Relaxed structures: TaVB4

In TaVB4, every Ta atom was replaced by Ti, Zr or Mo. Each began in the structure of TaVB4, and the atoms and the lattice relaxed within its symmetry.

TaVB4 (Immm), relaxed in r2SCAN (our DFT code):
{"group": "Immm", "cell": {"a": 3.043, "b": 5.267, "c": 6.38}, "sites": [["B", "8l", 0, 0.3336, 0.2471], ["Ta", "2a", 0, 0, 0], ["V", "2c", 0, 0, 0.5]]}

TaVB4 (Immm), relaxed in PBEsol (our DFT code):
{"group": "Immm", "cell": {"a": 3.039, "b": 5.261, "c": 6.327}, "sites": [["B", "8l", 0, 0.3336, 0.247], ["Ta", "2a", 0, 0, 0], ["V", "2c", 0, 0, 0.5]]}

TaVB4 (Immm), relaxed in BEEF-vdW (VASP):
{"group": "Immm", "cell": {"a": 3.051, "b": 5.282, "c": 6.415}, "sites": [["B", "8l", 0, 0.3336, 0.247], ["Ta", "2a", 0, 0, 0], ["V", "2c", 0, 0, 0.5]]}

TaVB4 (Immm), relaxed in r2SCAN+SOC (our DFT code):
{"group": "Immm", "cell": {"a": 3.042, "b": 5.266, "c": 6.375}, "sites": [["B", "8l", 0, 0.3336, 0.2471], ["Ta", "2a", 0, 0, 0], ["V", "2c", 0, 0, 0.5]]}

TaVB4 (Immm), relaxed in HSE06 (our DFT code):
{"group": "Immm", "cell": {"a": 3.037, "b": 5.249, "c": 6.345}, "sites": [["B", "8l", 0, 0.3339, 0.2469], ["Ta", "2a", 0, 0, 0], ["V", "2c", 0, 0, 0.5]]}

TaVB4 (Immm), relaxed in HISS (our DFT code):
{"group": "Immm", "cell": {"a": 3.023, "b": 5.221, "c": 6.326}, "sites": [["B", "8l", 0, 0.334, 0.2467], ["Ta", "2a", 0, 0, 0], ["V", "2c", 0, 0, 0.5]]}

TiVB4 (Immm), relaxed in PBEsol (our DFT code):
{"group": "Immm", "cell": {"a": 3.001, "b": 5.192, "c": 6.162}, "sites": [["B", "8l", 0, 0.3334, 0.2492], ["Ti", "2a", 0, 0, 0], ["V", "2c", 0, 0, 0.5]]}

TiVB4 (Immm), relaxed in r2SCAN+SOC (our DFT code):
{"group": "Immm", "cell": {"a": 3.007, "b": 5.202, "c": 6.228}, "sites": [["B", "8l", 0, 0.3335, 0.2491], ["Ti", "2a", 0, 0, 0], ["V", "2c", 0, 0, 0.5]]}

TiVB4 (Immm), relaxed in HSE06 (our DFT code):
{"group": "Immm", "cell": {"a": 2.996, "b": 5.185, "c": 6.171}, "sites": [["B", "8l", 0, 0.3338, 0.2488], ["Ti", "2a", 0, 0, 0], ["V", "2c", 0, 0, 0.5]]}

TiVB4 (Immm), relaxed in HISS (our DFT code):
{"group": "Immm", "cell": {"a": 2.981, "b": 5.162, "c": 6.14}, "sites": [["B", "8l", 0, 0.334, 0.2484], ["Ti", "2a", 0, 0, 0], ["V", "2c", 0, 0, 0.5]]}

ZrVB4 (Immm), relaxed in r2SCAN (our DFT code):
{"group": "Immm", "cell": {"a": 3.085, "b": 5.322, "c": 6.664}, "sites": [["B", "8l", 0, 0.3344, 0.2465], ["V", "2c", 0, 0, 0.5], ["Zr", "2a", 0, 0, 0]]}

ZrVB4 (Immm), relaxed in BEEF-vdW (VASP):
{"group": "Immm", "cell": {"a": 3.091, "b": 5.333, "c": 6.663}, "sites": [["B", "8l", 0, 0.3342, 0.2465], ["V", "2c", 0, 0, 0.5], ["Zr", "2a", 0, 0, 0]]}

ZrVB4 (Immm), relaxed in r2SCAN+SOC (our DFT code):
{"group": "Immm", "cell": {"a": 3.086, "b": 5.322, "c": 6.664}, "sites": [["B", "8l", 0, 0.3344, 0.2465], ["V", "2c", 0, 0, 0.5], ["Zr", "2a", 0, 0, 0]]}

ZrVB4 (Immm), relaxed in HSE06 (our DFT code):
{"group": "Immm", "cell": {"a": 3.074, "b": 5.304, "c": 6.608}, "sites": [["B", "8l", 0, 0.3351, 0.246], ["V", "2c", 0, 0, 0.5], ["Zr", "2a", 0, 0, 0]]}

ZrVB4 (Immm), relaxed in HISS (our DFT code):
{"group": "Immm", "cell": {"a": 3.057, "b": 5.267, "c": 6.657}, "sites": [["B", "8l", 0, 0.3358, 0.2459], ["V", "2c", 0, 0, 0.5], ["Zr", "2a", 0, 0, 0]]}

MoVB4 (Immm), relaxed in PBEsol (our DFT code):
{"group": "Immm", "cell": {"a": 3.018, "b": 5.239, "c": 6.203}, "sites": [["B", "8l", 0, 0.3338, 0.2458], ["Mo", "2a", 0, 0, 0], ["V", "2c", 0, 0, 0.5]]}

MoVB4 (Immm), relaxed in r2SCAN+SOC (our DFT code):
{"group": "Immm", "cell": {"a": 3.024, "b": 5.248, "c": 6.253}, "sites": [["B", "8l", 0, 0.3338, 0.2457], ["Mo", "2a", 0, 0, 0], ["V", "2c", 0, 0, 0.5]]}

MoVB4 (Immm), relaxed in HSE06 (our DFT code):
{"group": "Immm", "cell": {"a": 3.019, "b": 5.243, "c": 6.172}, "sites": [["B", "8l", 0, 0.334, 0.2452], ["Mo", "2a", 0, 0, 0], ["V", "2c", 0, 0, 0.5]]}

MoVB4 (Immm), relaxed in HISS (our DFT code):
{"group": "Immm", "cell": {"a": 3.008, "b": 5.224, "c": 6.134}, "sites": [["B", "8l", 0, 0.334, 0.2451], ["Mo", "2a", 0, 0, 0], ["V", "2c", 0, 0, 0.5]]}

ZrVB4 (Immm), held on the lattice of TaVB4, relaxed in r2SCAN (our DFT code):
{"group": "Immm", "cell": {"a": 3.043, "b": 5.267, "c": 6.38}, "sites": [["B", "8l", 0, 0.3345, 0.2454], ["V", "2c", 0, 0, 0.5], ["Zr", "2a", 0, 0, 0]]}

ZrVB4 (Immm), held on the lattice of TaVB4, relaxed in PBEsol (our DFT code):
{"group": "Immm", "cell": {"a": 3.038, "b": 5.261, "c": 6.327}, "sites": [["B", "8l", 0, 0.3344, 0.2453], ["V", "2c", 0, 0, 0.5], ["Zr", "2a", 0, 0, 0]]}

ZrVB4 (Immm), held on the lattice of TaVB4, relaxed in r2SCAN+SOC (our DFT code):
{"group": "Immm", "cell": {"a": 3.042, "b": 5.266, "c": 6.374}, "sites": [["B", "8l", 0, 0.3345, 0.2453], ["V", "2c", 0, 0, 0.5], ["Zr", "2a", 0, 0, 0]]}

ZrVB4 (Immm), held on the lattice of TaVB4, relaxed in HSE06 (our DFT code):
{"group": "Immm", "cell": {"a": 3.037, "b": 5.249, "c": 6.345}, "sites": [["B", "8l", 0, 0.335, 0.2451], ["V", "2c", 0, 0, 0.5], ["Zr", "2a", 0, 0, 0]]}

ZrVB4 (Immm), held on the lattice of TaVB4, relaxed in HISS (our DFT code):
{"group": "Immm", "cell": {"a": 3.023, "b": 5.221, "c": 6.326}, "sites": [["B", "8l", 0, 0.3356, 0.2449], ["V", "2c", 0, 0, 0.5], ["Zr", "2a", 0, 0, 0]]}
